Relaxed structures from a DFT study of Bi on Y's site in Y2O3 (Ia-3)

They can include metastable forms and reference structures, such as a clean host or a free molecule. Learned potentials proposed many of the starting structures, and made any amorphous part.

A periodic cell (BiO96Y63, charge +2), relaxed in r2SCAN:
160
Lattice="-10.6087 -10.6087 0 -10.6087 0 -10.6087 0 -10.6087 -10.6087" pbc="T T T"
O -12.023 -11.93 -20.295
O -14.864 -14.41 -19.848
O -17.295 -16.954 -19.722
Y -13.607 -15.907 -18.562
Y -12.932 -10.617 -18.525
Y -15.923 -13.265 -18.223
Y -10.566 -7.935 -18.196
O -17.295 -14.867 -17.403
O -14.533 -11.651 -17.414
O -9.223 -9.569 -17.403
O -16.953 -19.722 -17.296
O -14.866 -17.403 -17.296
O -11.664 -12.106 -17.332
O -19.721 -17.296 -16.953
O -14.426 -14.533 -16.96
O -12.106 -9.23 -17.008
Y -13.265 -18.223 -15.923
Y -15.915 -15.915 -15.915
Y -18.562 -13.607 -15.907
Y -13.266 -12.928 -15.909
Y -10.603 -10.615 -15.907
Y -7.948 -8.302 -15.896
O -14.41 -19.849 -14.865
O -17.403 -17.296 -14.867
O -12.107 -14.541 -14.871
O -9.121 -11.988 -14.875
O -14.414 -9.233 -14.877
O -11.65 -17.415 -14.533
O -16.96 -14.427 -14.533
O -14.871 -12.107 -14.541
O -9.571 -9.122 -14.54
O -11.651 -6.802 -14.54
O -14.532 -16.961 -14.427
O -19.848 -14.865 -14.41
O -9.232 -14.877 -14.415
O -11.988 -11.654 -14.436
O -6.677 -9.566 -14.416
Y -15.906 -18.562 -13.607
Y -10.609 -13.263 -13.603
Y -18.222 -15.924 -13.265
Y -12.927 -15.909 -13.267
Y -3.02 -10.652 -13.282
Y -13.602 -10.61 -13.263
Y -8.302 -10.611 -13.257
Y -12.916 -5.321 -13.269
Y -10.616 -18.525 -12.932
Y -15.908 -13.267 -12.928
Y -5.321 -13.269 -12.916
Y -10.607 -7.961 -12.915
O -9.229 -17.009 -12.106
O -14.54 -14.872 -12.107
O -17.332 -11.665 -12.106
O -6.677 -11.647 -12.096
O -11.988 -9.566 -12.104
O -9.229 -6.343 -12.095
O -11.929 -20.295 -12.023
O -11.654 -14.436 -11.988
O -9.565 -12.104 -11.988
O -14.874 -9.122 -11.988
O -4.208 -9.112 -11.988
O -6.34 -6.803 -11.985
O -11.648 -3.815 -11.994
O -20.294 -12.023 -11.93
O -12.105 -17.333 -11.665
O -17.414 -14.533 -11.65
O -6.801 -14.541 -11.652
O -14.436 -11.989 -11.654
O -9.113 -9.229 -11.652
O -3.815 -11.994 -11.648
O -12.096 -6.678 -11.647
Y -13.281 -3.021 -10.651
Y -7.935 -18.197 -10.567
Y -10.614 -15.907 -10.603
Y -13.262 -13.603 -10.609
Y -18.524 -12.933 -10.616
Y -7.96 -12.915 -10.607
Y -15.906 -10.604 -10.615
Y -10.608 -10.609 -10.609
Y -5.31 -10.614 -10.603
Y -13.256 -8.303 -10.61
Y -2.692 -8.286 -10.601
Y -7.954 -7.615 -10.608
Y -10.602 -5.311 -10.614
Y -5.304 -5.304 -10.609
O -9.121 -14.54 -9.571
O -12.104 -11.989 -9.565
O -17.402 -9.224 -9.569
O -6.781 -9.229 -9.563
O -14.415 -6.677 -9.566
O -3.803 -6.685 -9.567
O -9.111 -3.885 -9.553
O -0.922 -9.195 -9.287
O -9.569 -17.403 -9.223
O -14.876 -14.415 -9.233
O -17.008 -12.106 -9.23
O -6.343 -12.096 -9.23
O -11.651 -9.114 -9.229
O -9.563 -6.782 -9.229
O -9.287 -0.923 -9.195
O -11.988 -14.874 -9.122
O -9.229 -11.652 -9.114
O -14.54 -9.571 -9.121
O -3.885 -9.553 -9.111
O -6.676 -6.346 -9.11
O -11.987 -4.209 -9.112
Y -10.61 -13.257 -8.302
Y -5.308 -7.951 -8.29
Y -15.895 -7.949 -8.302
Y -10.6 -2.693 -8.285
Y -12.915 -10.607 -7.961
Y -7.614 -10.608 -7.954
Y -8.289 -5.309 -7.951
Y -2.995 -5.294 -7.952
Y -8.301 -15.896 -7.949
Y -18.196 -10.567 -7.935
Y -10.607 -7.955 -7.614
Y -5.31 -2.655 -7.611
O -14.54 -11.652 -6.802
O -9.229 -9.563 -6.781
O -1.369 -6.352 -6.807
O -11.984 -6.341 -6.803
O -6.684 -4.257 -6.79
O -9.566 -14.416 -6.677
O -11.646 -12.096 -6.677
O -6.346 -9.111 -6.677
O -4.257 -6.791 -6.685
O -9.567 -3.803 -6.684
O -3.814 -3.921 -6.351
O -6.807 -1.37 -6.352
O -6.802 -11.985 -6.341
O -12.095 -9.23 -6.343
O -9.11 -6.677 -6.346
Y -13.269 -12.916 -5.321
Y -10.613 -10.603 -5.311
Y -5.304 -10.609 -5.305
Y -7.95 -8.29 -5.308
Y -2.655 -7.611 -5.311
Y -10.608 -5.305 -5.304
Y -5.302 -5.302 -5.302
Y 0.001 -5.305 -5.305
Y -7.952 -2.996 -5.294
Y -5.304 0 -5.305
O -6.79 -6.685 -4.257
O -1.494 -3.922 -4.265
O -9.111 -11.988 -4.209
O -9.553 -9.112 -3.885
O -6.351 -3.814 -3.921
O -4.264 -1.495 -3.922
O -11.993 -11.648 -3.815
O -6.684 -9.567 -3.803
O -3.921 -6.351 -3.814
Y -10.651 -13.282 -3.021
Y -5.294 -7.953 -2.995
Y -8.285 -10.601 -2.693
Y -7.61 -5.311 -2.655
O -3.921 -4.265 -1.495
O -6.352 -6.808 -1.369
O -9.194 -9.288 -0.922
Y -5.304 -5.305 0
Bi 0.001 0 0

A periodic cell (BiO96Y63), relaxed in r2SCAN:
160
Lattice="-10.6087 -10.6087 0 -10.6087 0 -10.6087 0 -10.6087 -10.6087" pbc="T T T"
O -12.159 -12.019 -20.113
O -14.874 -14.426 -19.838
O -17.287 -16.953 -19.721
Y -13.607 -15.918 -18.564
Y -12.934 -10.597 -18.546
Y -15.911 -13.261 -18.22
Y -10.607 -7.948 -18.208
O -17.289 -14.871 -17.407
O -14.538 -11.649 -17.398
O -9.229 -9.565 -17.41
O -16.953 -19.722 -17.288
O -14.871 -17.407 -17.289
O -11.651 -12.1 -17.278
O -19.722 -17.288 -16.953
O -14.417 -14.534 -16.955
O -12.098 -9.228 -16.939
Y -13.261 -18.22 -15.911
Y -15.911 -15.911 -15.911
Y -18.564 -13.608 -15.918
Y -13.26 -12.916 -15.907
Y -10.605 -10.61 -15.911
Y -7.956 -8.3 -15.911
O -14.426 -19.838 -14.874
O -17.407 -17.29 -14.871
O -12.099 -14.533 -14.869
O -9.112 -11.989 -14.869
O -14.421 -9.23 -14.87
O -11.649 -17.399 -14.538
O -16.955 -14.417 -14.533
O -14.869 -12.1 -14.532
O -9.564 -9.115 -14.534
O -11.651 -6.797 -14.533
O -14.533 -16.956 -14.417
O -19.838 -14.874 -14.425
O -9.229 -14.87 -14.421
O -11.984 -11.651 -14.414
O -6.684 -9.567 -14.421
Y -15.918 -18.565 -13.607
Y -10.607 -13.261 -13.603
Y -18.22 -15.911 -13.261
Y -12.915 -15.907 -13.26
Y -13.603 -10.607 -13.26
Y -8.3 -10.609 -13.26
Y -3.01 -10.611 -13.271
Y -12.917 -5.306 -13.261
Y -10.597 -18.546 -12.934
Y -15.907 -13.26 -12.915
Y -5.306 -13.261 -12.917
Y -10.608 -7.957 -12.917
O -12.019 -20.113 -12.16
O -9.227 -16.94 -12.097
O -14.533 -14.869 -12.1
O -17.278 -11.652 -12.1
O -6.683 -11.654 -12.103
O -11.986 -9.565 -12.101
O -9.229 -6.348 -12.105
O -11.65 -14.414 -11.984
O -20.114 -12.159 -12.019
O -9.564 -12.101 -11.986
O -14.869 -9.113 -11.988
O -4.279 -9.12 -11.989
O -6.348 -6.796 -11.988
O -11.653 -3.807 -11.989
O -12.1 -17.278 -11.651
O -6.797 -14.534 -11.651
O -14.415 -11.984 -11.65
O -3.807 -11.989 -11.653
O -9.116 -9.231 -11.653
O -12.103 -6.683 -11.654
O -17.399 -14.538 -11.649
Y -7.947 -18.208 -10.606
Y -10.609 -15.911 -10.605
Y -13.26 -13.603 -10.606
Y -18.546 -12.935 -10.597
Y -7.957 -12.917 -10.608
Y -15.911 -10.606 -10.609
Y -10.608 -10.609 -10.609
Y -5.306 -10.612 -10.608
Y -13.26 -8.301 -10.609
Y -2.671 -8.283 -10.621
Y -7.957 -7.614 -10.611
Y -10.608 -5.306 -10.612
Y -5.304 -5.304 -10.609
Y -13.271 -3.01 -10.61
O -9.114 -14.534 -9.563
O -12.101 -11.987 -9.564
O -17.41 -9.229 -9.564
O -6.802 -9.233 -9.567
O -14.421 -6.685 -9.566
O -3.818 -6.68 -9.568
O -9.117 -3.938 -9.566
O -9.564 -17.41 -9.228
O -14.87 -14.421 -9.229
O -16.94 -12.098 -9.228
O -6.348 -12.105 -9.229
O -11.653 -9.116 -9.231
O -1.1 -9.062 -9.201
O -9.567 -6.803 -9.233
O -11.988 -14.869 -9.112
O -9.231 -11.653 -9.116
O -14.534 -9.564 -9.114
O -3.938 -9.566 -9.117
O -6.685 -6.348 -9.117
O -11.989 -4.279 -9.12
O -9.202 -1.1 -9.062
Y -10.609 -13.26 -8.3
Y -15.911 -7.957 -8.3
Y -5.31 -7.958 -8.302
Y -10.622 -2.672 -8.283
Y -8.3 -15.912 -7.956
Y -12.917 -10.609 -7.957
Y -7.614 -10.611 -7.957
Y -8.302 -5.31 -7.958
Y -2.998 -5.306 -7.956
Y -18.208 -10.607 -7.947
Y -10.61 -7.957 -7.614
Y -5.3 -2.653 -7.61
O -14.533 -11.652 -6.797
O -9.233 -9.567 -6.802
O -11.988 -6.348 -6.796
O -1.379 -6.344 -6.792
O -6.684 -4.262 -6.8
O -9.566 -14.421 -6.684
O -11.654 -12.103 -6.683
O -6.348 -9.118 -6.685
O -4.262 -6.8 -6.684
O -9.568 -3.818 -6.679
O -6.796 -11.988 -6.348
O -12.105 -9.229 -6.348
O -9.117 -6.685 -6.348
O -3.811 -3.928 -6.347
O -6.792 -1.38 -6.344
Y -13.261 -12.917 -5.306
Y -10.612 -10.608 -5.306
Y -5.304 -10.609 -5.304
Y -7.957 -8.302 -5.31
Y -2.653 -7.611 -5.3
Y -10.609 -5.304 -5.304
Y -5.307 -5.307 -5.307
Y 0 -5.305 -5.304
Y -7.956 -2.998 -5.306
Y -5.305 0 -5.305
O -9.119 -11.99 -4.279
O -6.8 -6.684 -4.262
O -1.496 -3.93 -4.265
O -9.565 -9.117 -3.938
O -6.347 -3.811 -3.928
O -4.265 -1.497 -3.93
O -11.989 -11.654 -3.807
O -6.679 -9.568 -3.818
O -3.928 -6.347 -3.811
Y -10.61 -13.271 -3.01
Y -5.306 -7.957 -2.997
Y -8.283 -10.622 -2.671
Y -7.61 -5.3 -2.653
O -3.93 -4.265 -1.496
O -6.344 -6.793 -1.379
O -9.061 -9.202 -1.099
Y -5.305 -5.305 0
Bi -0.001 -0.002 -0.002

A periodic cell (BiO96Y63, charge -2), relaxed in r2SCAN:
160
Lattice="-10.6087 -10.6087 0 -10.6087 0 -10.6087 0 -10.6087 -10.6087" pbc="T T T"
Bi -20.801 -20.803 -20.801
O -12.313 -12.124 -19.906
O -14.886 -14.439 -19.835
O -17.29 -16.953 -19.704
Y -13.61 -15.918 -18.566
Y -12.972 -10.6 -18.54
Y -15.895 -13.259 -18.217
Y -10.544 -8.001 -18.249
O -17.276 -14.864 -17.399
O -14.548 -11.652 -17.367
O -16.951 -19.706 -17.289
O -14.862 -17.401 -17.276
O -9.201 -9.59 -17.302
O -11.63 -12.111 -17.212
O -19.704 -17.292 -16.952
O -14.407 -14.532 -16.946
O -12.07 -9.232 -16.912
Y -13.257 -18.219 -15.895
Y -15.905 -15.907 -15.905
Y -10.606 -15.905 -15.915
Y -18.566 -13.612 -15.916
Y -13.25 -12.91 -15.895
Y -15.916 -10.608 -15.903
Y -10.604 -10.609 -15.889
Y -7.954 -8.302 -15.896
O -14.438 -19.836 -14.885
O -17.399 -17.277 -14.861
O -12.093 -14.525 -14.863
O -14.419 -9.227 -14.873
O -9.099 -11.993 -14.845
O -11.65 -17.37 -14.548
O -16.946 -14.409 -14.529
O -14.863 -12.095 -14.522
O -9.553 -9.11 -14.498
O -11.65 -6.801 -14.533
O -14.529 -16.948 -14.407
O -19.835 -14.889 -14.438
O -9.226 -14.875 -14.418
O -11.981 -11.654 -14.38
O -6.683 -9.565 -14.417
Y -15.916 -18.567 -13.61
Y -10.598 -13.26 -13.598
Y -18.217 -15.896 -13.257
Y -12.908 -15.896 -13.25
Y -13.598 -10.599 -13.258
Y -8.294 -10.608 -13.252
Y -2.977 -10.588 -13.257
Y -12.922 -5.3 -13.261
Y -10.598 -18.542 -12.972
Y -15.895 -13.252 -12.908
Y -5.298 -13.262 -12.921
Y -10.606 -7.953 -12.914
O -12.122 -19.908 -12.313
O -9.23 -16.914 -12.07
O -14.522 -14.865 -12.093
O -19.904 -12.319 -12.124
O -6.685 -11.663 -12.104
O -17.212 -11.631 -12.108
O -11.977 -9.562 -12.095
O -9.222 -6.353 -12.113
O -11.652 -14.382 -11.981
O -9.561 -12.097 -11.977
O -14.844 -9.1 -11.991
O -4.34 -9.135 -11.992
O -6.345 -6.793 -11.99
O -11.663 -3.812 -11.989
O -14.38 -11.983 -11.652
O -3.81 -11.99 -11.662
O -12.105 -6.687 -11.662
O -12.109 -17.214 -11.631
O -17.367 -14.55 -11.649
O -6.799 -14.534 -11.65
O -9.112 -9.23 -11.642
Y -2.68 -8.281 -10.673
Y -15.903 -15.917 -10.606
Y -10.607 -15.891 -10.603
Y -13.258 -13.6 -10.597
Y -18.54 -12.974 -10.598
Y -7.952 -12.915 -10.606
Y -15.889 -10.605 -10.607
Y -10.604 -10.605 -10.604
Y -5.302 -10.621 -10.608
Y -13.252 -8.296 -10.606
Y -7.953 -7.611 -10.61
Y -10.608 -5.304 -10.62
Y -13.257 -2.979 -10.586
Y -7.999 -18.25 -10.545
O -9.108 -14.5 -9.554
O -12.096 -11.979 -9.561
O -17.303 -9.203 -9.588
O -6.818 -9.237 -9.567
O -14.417 -6.685 -9.564
O -3.83 -6.679 -9.571
O -9.114 -3.991 -9.577
O -9.588 -17.304 -9.201
O -14.873 -14.421 -9.225
O -16.91 -12.071 -9.229
O -6.351 -12.114 -9.222
O -11.642 -9.114 -9.229
O -9.568 -6.82 -9.235
O -11.991 -14.846 -9.099
O -9.229 -11.644 -9.113
O -14.498 -9.555 -9.107
O -3.989 -9.579 -9.114
O -1.276 -8.961 -9.141
O -6.687 -6.349 -9.118
O -11.992 -4.342 -9.134
O -9.139 -1.279 -8.958
Y -10.607 -13.254 -8.294
Y -15.896 -7.956 -8.3
Y -5.309 -7.962 -8.308
Y -10.673 -2.682 -8.278
Y -8.301 -15.899 -7.954
Y -12.913 -10.607 -7.951
Y -7.609 -10.611 -7.953
Y -18.249 -10.545 -7.999
Y -8.308 -5.311 -7.96
Y -2.987 -5.321 -7.958
Y -10.61 -7.955 -7.609
Y -5.313 -2.637 -7.612
O -14.532 -11.652 -6.798
O -9.236 -9.569 -6.818
O -1.369 -6.351 -6.8
O -11.99 -6.347 -6.792
O -6.686 -4.263 -6.803
O -9.564 -14.419 -6.683
O -11.662 -12.106 -6.685
O -6.347 -9.12 -6.686
O -4.261 -6.806 -6.686
O -9.572 -3.833 -6.677
O -12.113 -9.224 -6.351
O -6.792 -11.992 -6.346
O -9.119 -6.689 -6.346
O -3.813 -3.934 -6.349
O -6.798 -1.372 -6.347
Y -13.261 -12.923 -5.298
Y -10.62 -10.61 -5.302
Y -7.961 -8.31 -5.308
Y -2.636 -7.615 -5.313
Y -5.307 -5.31 -5.307
Y -0.003 -5.315 -5.314
Y -7.958 -2.99 -5.318
Y -5.314 -0.005 -5.312
O -9.134 -11.994 -4.341
O -6.804 -6.688 -4.261
O -1.501 -3.943 -4.271
O -9.578 -9.116 -3.988
O -6.35 -3.815 -3.931
O -4.271 -1.502 -3.941
O -11.989 -11.664 -3.81
O -6.677 -9.573 -3.83
O -3.932 -6.352 -3.813
Y -10.586 -13.26 -2.978
Y -5.319 -7.961 -2.987
Y -8.279 -10.675 -2.68
Y -7.613 -5.315 -2.636
O -3.942 -4.273 -1.501
O -6.349 -6.802 -1.369
O -8.959 -9.142 -1.275
Y -5.313 -5.315 -0.003

A periodic cell (BiO96Y63, charge -1, atomic moments summing to 0.7 μB), relaxed in r2SCAN:
160
Lattice="-10.6087 -10.6087 0 -10.6087 0 -10.6087 0 -10.6087 -10.6087" pbc="T T T"
Bi -21.066 -21.067 -21.066
O -12.188 -12.037 -20.006
O -14.872 -14.422 -19.839
O -17.294 -16.957 -19.721
Y -13.613 -15.917 -18.566
Y -12.962 -10.596 -18.536
Y -15.91 -13.263 -18.221
Y -10.599 -7.974 -18.235
O -17.289 -14.871 -17.41
O -14.549 -11.658 -17.386
O -9.227 -9.579 -17.378
O -16.957 -19.721 -17.294
O -14.871 -17.41 -17.289
O -11.649 -12.109 -17.243
O -19.721 -17.294 -16.956
O -14.419 -14.536 -16.95
O -12.089 -9.229 -16.92
Y -13.263 -18.221 -15.91
Y -15.916 -15.917 -15.916
Y -18.566 -13.614 -15.917
Y -13.259 -12.917 -15.902
Y -10.61 -10.614 -15.902
Y -7.958 -8.304 -15.913
O -14.423 -19.838 -14.872
O -17.41 -17.289 -14.871
O -12.097 -14.53 -14.868
O -9.106 -11.989 -14.861
O -14.421 -9.225 -14.872
O -11.658 -17.386 -14.549
O -16.95 -14.419 -14.536
O -14.868 -12.098 -14.53
O -9.561 -9.114 -14.524
O -11.651 -6.794 -14.532
O -14.536 -16.951 -14.419
O -19.839 -14.872 -14.422
O -9.225 -14.873 -14.42
O -11.986 -11.653 -14.396
O -6.684 -9.567 -14.422
Y -15.917 -18.566 -13.613
Y -10.603 -13.261 -13.605
Y -18.221 -15.91 -13.263
Y -12.917 -15.901 -13.259
Y -13.605 -10.603 -13.261
Y -8.298 -10.609 -13.258
Y -12.917 -5.294 -13.258
Y -2.974 -10.592 -13.249
Y -10.596 -18.536 -12.962
Y -15.902 -13.259 -12.917
Y -5.294 -13.258 -12.917
Y -10.61 -7.958 -12.918
O -12.037 -20.006 -12.189
O -9.229 -16.92 -12.089
O -14.53 -14.868 -12.097
O -6.685 -11.659 -12.106
O -17.243 -11.649 -12.109
O -11.985 -9.564 -12.1
O -9.23 -6.352 -12.112
O -11.653 -14.397 -11.986
O -20.006 -12.188 -12.037
O -9.565 -12.1 -11.985
O -14.861 -9.106 -11.989
O -4.303 -9.126 -11.995
O -6.346 -6.798 -11.992
O -11.65 -3.805 -11.98
O -17.386 -14.549 -11.658
O -6.794 -14.532 -11.651
O -14.397 -11.986 -11.653
O -3.805 -11.98 -11.65
O -9.117 -9.232 -11.651
O -12.105 -6.685 -11.659
O -12.109 -17.243 -11.649
Y -7.974 -18.235 -10.599
Y -10.614 -15.902 -10.61
Y -13.261 -13.605 -10.603
Y -18.536 -12.962 -10.596
Y -7.957 -12.918 -10.609
Y -15.902 -10.61 -10.614
Y -10.609 -10.609 -10.609
Y -5.311 -10.61 -10.608
Y -13.258 -8.298 -10.609
Y -2.689 -8.267 -10.641
Y -7.958 -7.612 -10.615
Y -10.608 -5.312 -10.61
Y -5.304 -5.305 -10.608
Y -13.249 -2.974 -10.592
O -9.114 -14.524 -9.56
O -12.1 -11.985 -9.564
O -17.378 -9.227 -9.578
O -6.819 -9.233 -9.569
O -14.422 -6.684 -9.567
O -3.831 -6.672 -9.563
O -9.114 -3.979 -9.573
O -9.579 -17.378 -9.226
O -14.872 -14.421 -9.225
O -16.92 -12.089 -9.229
O -6.352 -12.112 -9.23
O -11.651 -9.117 -9.232
O -1.24 -9.002 -9.161
O -9.569 -6.82 -9.233
O -11.989 -14.86 -9.106
O -9.232 -11.651 -9.117
O -14.524 -9.561 -9.114
O -3.979 -9.574 -9.114
O -6.689 -6.351 -9.119
O -11.995 -4.303 -9.126
O -9.161 -1.24 -9.002
Y -10.609 -13.258 -8.298
Y -15.913 -7.958 -8.304
Y -5.313 -7.961 -8.303
Y -10.641 -2.689 -8.267
Y -8.304 -15.913 -7.958
Y -18.236 -10.599 -7.974
Y -12.918 -10.609 -7.957
Y -7.611 -10.615 -7.958
Y -8.303 -5.314 -7.961
Y -2.994 -5.311 -7.955
Y -10.615 -7.958 -7.611
Y -5.304 -2.648 -7.606
O -14.532 -11.651 -6.794
O -9.233 -9.569 -6.82
O -11.992 -6.346 -6.798
O -1.373 -6.349 -6.796
O -6.682 -4.266 -6.799
O -9.567 -14.422 -6.684
O -11.659 -12.105 -6.685
O -6.351 -9.119 -6.689
O -4.266 -6.799 -6.682
O -9.563 -3.831 -6.672
O -12.112 -9.23 -6.352
O -9.119 -6.689 -6.351
O -6.798 -11.992 -6.346
O -3.805 -3.928 -6.346
O -6.795 -1.373 -6.349
Y -13.258 -12.918 -5.295
Y -10.61 -10.608 -5.311
Y -5.305 -10.608 -5.304
Y -7.96 -8.303 -5.313
Y -2.648 -7.606 -5.303
Y -10.608 -5.304 -5.305
Y -5.299 -5.299 -5.299
Y -0.001 -5.305 -5.305
Y -7.955 -2.994 -5.311
Y -5.305 -0.001 -5.305
O -9.126 -11.995 -4.303
O -6.799 -6.682 -4.266
O -1.488 -3.925 -4.256
O -9.573 -9.114 -3.979
O -6.346 -3.805 -3.928
O -4.256 -1.488 -3.924
O -11.98 -11.65 -3.805
O -6.672 -9.563 -3.831
O -3.928 -6.346 -3.805
Y -10.592 -13.249 -2.974
Y -5.311 -7.955 -2.993
Y -8.267 -10.641 -2.689
Y -7.606 -5.304 -2.648
O -3.924 -4.256 -1.488
O -6.348 -6.796 -1.373
O -9.002 -9.161 -1.239
Y -5.305 -5.305 -0.001

A periodic cell (BiO96Y63, charge +1, atomic moments summing to 0.9 μB), relaxed in r2SCAN:
160
Lattice="-10.6087 -10.6087 0 -10.6087 0 -10.6087 0 -10.6087 -10.6087" pbc="T T T"
O -12.097 -11.977 -20.193
O -14.868 -14.417 -19.845
O -17.292 -16.953 -19.723
Y -13.607 -15.908 -18.561
Y -12.932 -10.608 -18.536
Y -15.915 -13.261 -18.222
Y -10.587 -7.942 -18.203
O -17.293 -14.866 -17.406
O -14.534 -11.648 -17.408
O -9.226 -9.565 -17.409
O -16.953 -19.723 -17.292
O -14.866 -17.406 -17.293
O -11.66 -12.106 -17.309
O -19.723 -17.292 -16.953
O -14.424 -14.533 -16.956
O -12.103 -9.23 -16.975
Y -13.261 -18.222 -15.915
Y -15.915 -15.915 -15.915
Y -18.561 -13.607 -15.908
Y -13.264 -12.922 -15.91
Y -10.606 -10.614 -15.913
Y -7.952 -8.3 -15.904
O -14.417 -19.845 -14.867
O -17.406 -17.293 -14.866
O -12.105 -14.537 -14.871
O -9.117 -11.987 -14.872
O -14.419 -9.23 -14.874
O -11.648 -17.408 -14.533
O -16.956 -14.424 -14.533
O -14.871 -12.105 -14.537
O -9.568 -9.118 -14.539
O -11.654 -6.8 -14.539
O -14.533 -16.956 -14.424
O -19.845 -14.868 -14.416
O -9.23 -14.874 -14.419
O -11.988 -11.653 -14.427
O -6.678 -9.563 -14.417
Y -15.908 -18.561 -13.607
Y -10.608 -13.263 -13.605
Y -18.222 -15.915 -13.261
Y -12.922 -15.91 -13.264
Y -13.605 -10.608 -13.263
Y -8.3 -10.609 -13.259
Y -3.014 -10.63 -13.275
Y -12.917 -5.312 -13.265
Y -10.608 -18.536 -12.932
Y -15.91 -13.263 -12.922
Y -5.313 -13.265 -12.917
Y -10.608 -7.958 -12.917
O -11.977 -20.193 -12.097
O -9.23 -16.976 -12.103
O -14.537 -14.87 -12.105
O -17.309 -11.66 -12.106
O -6.678 -11.65 -12.099
O -11.989 -9.565 -12.103
O -9.23 -6.345 -12.1
O -11.653 -14.427 -11.988
O -20.193 -12.097 -11.977
O -9.565 -12.103 -11.988
O -14.872 -9.117 -11.987
O -4.242 -9.115 -11.987
O -6.343 -6.798 -11.988
O -11.652 -3.808 -11.991
O -12.106 -17.309 -11.66
O -6.8 -14.539 -11.653
O -14.427 -11.988 -11.653
O -3.808 -11.991 -11.652
O -9.115 -9.229 -11.652
O -17.408 -14.533 -11.648
O -12.099 -6.678 -11.65
Y -7.943 -18.203 -10.587
Y -10.614 -15.912 -10.606
Y -13.263 -13.605 -10.608
Y -18.536 -12.932 -10.608
Y -7.958 -12.917 -10.608
Y -15.913 -10.606 -10.614
Y -10.609 -10.609 -10.609
Y -5.305 -10.611 -10.604
Y -13.259 -8.3 -10.609
Y -2.682 -8.285 -10.61
Y -7.955 -7.612 -10.609
Y -10.604 -5.305 -10.611
Y -5.304 -5.304 -10.609
Y -13.275 -3.014 -10.63
O -9.119 -14.539 -9.567
O -12.103 -11.988 -9.565
O -17.409 -9.226 -9.565
O -6.791 -9.229 -9.564
O -14.417 -6.678 -9.564
O -3.809 -6.684 -9.569
O -9.112 -3.908 -9.557
O -9.566 -17.409 -9.226
O -14.874 -14.419 -9.23
O -16.976 -12.102 -9.23
O -6.345 -12.1 -9.23
O -11.652 -9.114 -9.229
O -1.024 -9.121 -9.241
O -9.564 -6.791 -9.229
O -11.988 -14.872 -9.117
O -9.229 -11.652 -9.114
O -14.539 -9.568 -9.118
O -3.908 -9.557 -9.111
O -6.68 -6.347 -9.112
O -11.987 -4.242 -9.115
O -9.241 -1.024 -9.121
Y -10.609 -13.259 -8.3
Y -15.905 -7.952 -8.3
Y -5.307 -7.954 -8.295
Y -10.61 -2.682 -8.285
Y -8.3 -15.905 -7.952
Y -12.917 -10.608 -7.958
Y -7.612 -10.609 -7.954
Y -8.295 -5.307 -7.954
Y -2.995 -5.302 -7.956
Y -18.203 -10.587 -7.942
Y -10.609 -7.954 -7.612
Y -5.309 -2.656 -7.61
O -14.539 -11.654 -6.8
O -9.23 -9.564 -6.79
O -11.988 -6.343 -6.798
O -1.372 -6.349 -6.801
O -6.684 -4.261 -6.793
O -9.564 -14.417 -6.678
O -11.65 -12.099 -6.678
O -6.347 -9.112 -6.68
O -4.262 -6.793 -6.684
O -9.569 -3.809 -6.684
O -3.812 -3.924 -6.351
O -6.798 -11.988 -6.343
O -12.1 -9.23 -6.345
O -9.112 -6.68 -6.347
O -6.801 -1.372 -6.35
Y -13.265 -12.917 -5.313
Y -10.611 -10.604 -5.305
Y -5.304 -10.609 -5.304
Y -7.954 -8.295 -5.307
Y -2.656 -7.61 -5.309
Y -10.609 -5.304 -5.304
Y -5.302 -5.302 -5.302
Y 0 -5.304 -5.304
Y -7.956 -2.995 -5.302
Y -5.304 0 -5.304
O -6.793 -6.684 -4.261
O -1.494 -3.925 -4.264
O -9.114 -11.987 -4.242
O -9.558 -9.112 -3.908
O -6.351 -3.811 -3.924
O -4.264 -1.494 -3.925
O -11.991 -11.652 -3.808
O -6.684 -9.569 -3.809
O -3.924 -6.351 -3.811
Y -10.63 -13.275 -3.014
Y -5.302 -7.956 -2.994
Y -8.285 -10.609 -2.681
Y -7.61 -5.309 -2.656
O -3.925 -4.264 -1.494
O -6.35 -6.801 -1.372
O -9.121 -9.241 -1.024
Y -5.304 -5.304 0
Bi 0 0 0
